Relaxed structures: Cd5HgS2Te4

In Cd5HgS2Te4, one Te atom in 12 (site 4 of 4) was replaced by As or Bi. All runs used one cell of 36 atoms, in which the atoms and the lattice relaxed.

Cd5HgS2Te4 (P3m1), relaxed in r2SCAN (VASP):
{"group": "P3m1", "cell": {"a": 4.488, "c": 21.918}, "sites": [["Cd", "1a", 0, 0, 0.5111], ["Cd", "1a", 0, 0, 0.8333], ["Cd", "1b", "1/3", "2/3", 0.3335], ["Cd", "1b", "1/3", "2/3", 0.6893], ["Cd", "1b", "1/3", "2/3", 0.9779], ["Hg", "1a", 0, 0, 0.1552], ["S", "1a", 0, 0, 0.717], ["S", "1b", "1/3", "2/3", 0.8614], ["Te", "1a", 0, 0, 0.0261], ["Te", "1a", 0, 0, 0.3818], ["Te", "1b", "1/3", "2/3", 0.2041], ["Te", "1b", "1/3", "2/3", 0.5592]]}

Cd5HgS2Te4 (P3m1), relaxed in PBEsol (VASP):
{"group": "P3m1", "cell": {"a": 4.44, "c": 21.784}, "sites": [["Cd", "1a", 0, 0, 0.511], ["Cd", "1a", 0, 0, 0.8332], ["Cd", "1b", "1/3", "2/3", 0.3335], ["Cd", "1b", "1/3", "2/3", 0.6894], ["Cd", "1b", "1/3", "2/3", 0.9774], ["Hg", "1a", 0, 0, 0.1547], ["S", "1a", 0, 0, 0.717], ["S", "1b", "1/3", "2/3", 0.8616], ["Te", "1a", 0, 0, 0.0265], ["Te", "1a", 0, 0, 0.382], ["Te", "1b", "1/3", "2/3", 0.2045], ["Te", "1b", "1/3", "2/3", 0.5593]]}

Cd5HgS2Te4 (P3m1), relaxed in N12 (VASP):
{"group": "P3m1", "cell": {"a": 4.461, "c": 21.806}, "sites": [["Cd", "1a", 0, 0, 0.5111], ["Cd", "1a", 0, 0, 0.8327], ["Cd", "1b", "1/3", "2/3", 0.3342], ["Cd", "1b", "1/3", "2/3", 0.689], ["Cd", "1b", "1/3", "2/3", 0.9777], ["Hg", "1a", 0, 0, 0.155], ["S", "1a", 0, 0, 0.717], ["S", "1b", "1/3", "2/3", 0.8616], ["Te", "1a", 0, 0, 0.0258], ["Te", "1a", 0, 0, 0.382], ["Te", "1b", "1/3", "2/3", 0.2048], ["Te", "1b", "1/3", "2/3", 0.5591]]}

As substituting for Te (site 4 of 4) in Cd5HgS2Te4 (P3m1), 1 in 12, spin-polarized, relaxed in r2SCAN (VASP):
{"group": "P31m", "cell": {"a": 7.697, "c": 21.954}, "sites": [["As", "1a", 0, 0, 0.9834], ["Cd", "1a", 0, 0, 0.1642], ["Cd", "1a", 0, 0, 0.4873], ["Cd", "2b", "1/3", "2/3", 0.1642], ["Cd", "2b", "1/3", "2/3", 0.4905], ["Cd", "3c", 0, 0.6663, 0.3086], ["Cd", "3c", 0, 0.6699, 0.6692], ["Cd", "3c", 0, 0.6799, 0.019], ["Hg", "1a", 0, 0, 0.8691], ["Hg", "2b", "1/3", "2/3", 0.8422], ["S", "1a", 0, 0, 0.2813], ["S", "2b", "1/3", "2/3", 0.2812], ["S", "3c", 0, 0.6656, 0.1365], ["Te", "1a", 0, 0, 0.616], ["Te", "2b", "1/3", "2/3", 0.6194], ["Te", "2b", "1/3", "2/3", 0.9715], ["Te", "3c", 0, 0.6647, 0.4395], ["Te", "3c", 0, 0.683, 0.7973]]}

As substituting for Te (site 4 of 4) in Cd5HgS2Te4 (P3m1), 1 in 12, spin-polarized, relaxed in PBEsol (VASP):
{"group": "P31m", "cell": {"a": 7.619, "c": 21.772}, "sites": [["As", "1a", 0, 0, 0.9837], ["Cd", "1a", 0, 0, 0.164], ["Cd", "1a", 0, 0, 0.4874], ["Cd", "2b", "1/3", "2/3", 0.1643], ["Cd", "2b", "1/3", "2/3", 0.4909], ["Cd", "3c", 0, 0.6665, 0.3087], ["Cd", "3c", 0, 0.6702, 0.6695], ["Cd", "3c", 0, 0.6787, 0.0191], ["Hg", "1a", 0, 0, 0.8687], ["Hg", "2b", "1/3", "2/3", 0.8419], ["S", "1a", 0, 0, 0.2814], ["S", "2b", "1/3", "2/3", 0.2814], ["S", "3c", 0, 0.6654, 0.1366], ["Te", "1a", 0, 0, 0.6157], ["Te", "2b", "1/3", "2/3", 0.6193], ["Te", "2b", "1/3", "2/3", 0.9712], ["Te", "3c", 0, 0.6645, 0.4394], ["Te", "3c", 0, 0.6841, 0.7972]]}

As substituting for Te (site 4 of 4) in Cd5HgS2Te4 (P3m1), 1 in 12, spin-polarized, relaxed in N12 (VASP):
{"group": "P31m", "cell": {"a": 7.648, "c": 21.856}, "sites": [["As", "1a", 0, 0, 0.0169], ["Cd", "1a", 0, 0, 0.5127], ["Cd", "1a", 0, 0, 0.8353], ["Cd", "2b", "1/3", "2/3", 0.5095], ["Cd", "2b", "1/3", "2/3", 0.8354], ["Cd", "3c", 0, 0.3203, 0.981], ["Cd", "3c", 0, 0.3302, 0.331], ["Cd", "3c", 0, 0.3337, 0.6902], ["Hg", "1a", 0, 0, 0.1317], ["Hg", "2b", "1/3", "2/3", 0.1581], ["S", "1a", 0, 0, 0.7187], ["S", "2b", "1/3", "2/3", 0.7189], ["S", "3c", 0, 0.3344, 0.8639], ["Te", "1a", 0, 0, 0.3841], ["Te", "2b", "1/3", "2/3", 0.0286], ["Te", "2b", "1/3", "2/3", 0.3809], ["Te", "3c", 0, 0.3169, 0.2033], ["Te", "3c", 0, 0.3352, 0.56]]}

Bi substituting for Te (site 4 of 4) in Cd5HgS2Te4 (P3m1), 1 in 12, spin-polarized, relaxed in r2SCAN (VASP):
{"group": "P31m", "cell": {"a": 7.75, "c": 22.079}, "sites": [["Bi", "1a", 0, 0, 0.0184], ["Cd", "1a", 0, 0, 0.5112], ["Cd", "1a", 0, 0, 0.8342], ["Cd", "2b", "1/3", "2/3", 0.5113], ["Cd", "2b", "1/3", "2/3", 0.8309], ["Cd", "3c", 0, 0.3323, 0.6885], ["Cd", "3c", 0, 0.3332, 0.3344], ["Cd", "3c", 0, 0.3454, 0.9761], ["Hg", "1a", 0, 0, 0.1429], ["Hg", "2b", "1/3", "2/3", 0.1619], ["S", "1a", 0, 0, 0.7183], ["S", "2b", "1/3", "2/3", 0.7157], ["S", "3c", 0, 0.3374, 0.8603], ["Te", "1a", 0, 0, 0.3832], ["Te", "2b", "1/3", "2/3", 0.0309], ["Te", "2b", "1/3", "2/3", 0.3829], ["Te", "3c", 0, 0.3234, 0.2061], ["Te", "3c", 0, 0.3331, 0.5595]]}

Bi substituting for Te (site 4 of 4) in Cd5HgS2Te4 (P3m1), 1 in 12, spin-polarized, relaxed in PBEsol (VASP):
{"group": "P31m", "cell": {"a": 7.673, "c": 21.884}, "sites": [["Bi", "1a", 0, 0, 0.0196], ["Cd", "1a", 0, 0, 0.5107], ["Cd", "1a", 0, 0, 0.8348], ["Cd", "2b", "1/3", "2/3", 0.5113], ["Cd", "2b", "1/3", "2/3", 0.831], ["Cd", "3c", 0, 0.3319, 0.6887], ["Cd", "3c", 0, 0.3336, 0.3342], ["Cd", "3c", 0, 0.3441, 0.976], ["Hg", "1a", 0, 0, 0.1449], ["Hg", "2b", "1/3", "2/3", 0.1604], ["S", "1a", 0, 0, 0.7184], ["S", "2b", "1/3", "2/3", 0.7154], ["S", "3c", 0, 0.3374, 0.8602], ["Te", "1a", 0, 0, 0.383], ["Te", "2b", "1/3", "2/3", 0.0306], ["Te", "2b", "1/3", "2/3", 0.3831], ["Te", "3c", 0, 0.3247, 0.2062], ["Te", "3c", 0, 0.3328, 0.5596]]}

Bi substituting for Te (site 4 of 4) in Cd5HgS2Te4 (P3m1), 1 in 12, spin-polarized, relaxed in N12 (VASP):
{"group": "P31m", "cell": {"a": 7.71, "c": 21.976}, "sites": [["Bi", "1a", 0, 0, 0.0214], ["Cd", "1a", 0, 0, 0.5097], ["Cd", "1a", 0, 0, 0.834], ["Cd", "2b", "1/3", "2/3", 0.5119], ["Cd", "2b", "1/3", "2/3", 0.8307], ["Cd", "3c", 0, 0.332, 0.6882], ["Cd", "3c", 0, 0.3349, 0.3346], ["Cd", "3c", 0, 0.3435, 0.9757], ["Hg", "1a", 0, 0, 0.1472], ["Hg", "2b", "1/3", "2/3", 0.1596], ["S", "1a", 0, 0, 0.7187], ["S", "2b", "1/3", "2/3", 0.716], ["S", "3c", 0, 0.3373, 0.8605], ["Te", "1a", 0, 0, 0.382], ["Te", "2b", "1/3", "2/3", 0.0294], ["Te", "2b", "1/3", "2/3", 0.3835], ["Te", "3c", 0, 0.3274, 0.2065], ["Te", "3c", 0, 0.3319, 0.5594]]}
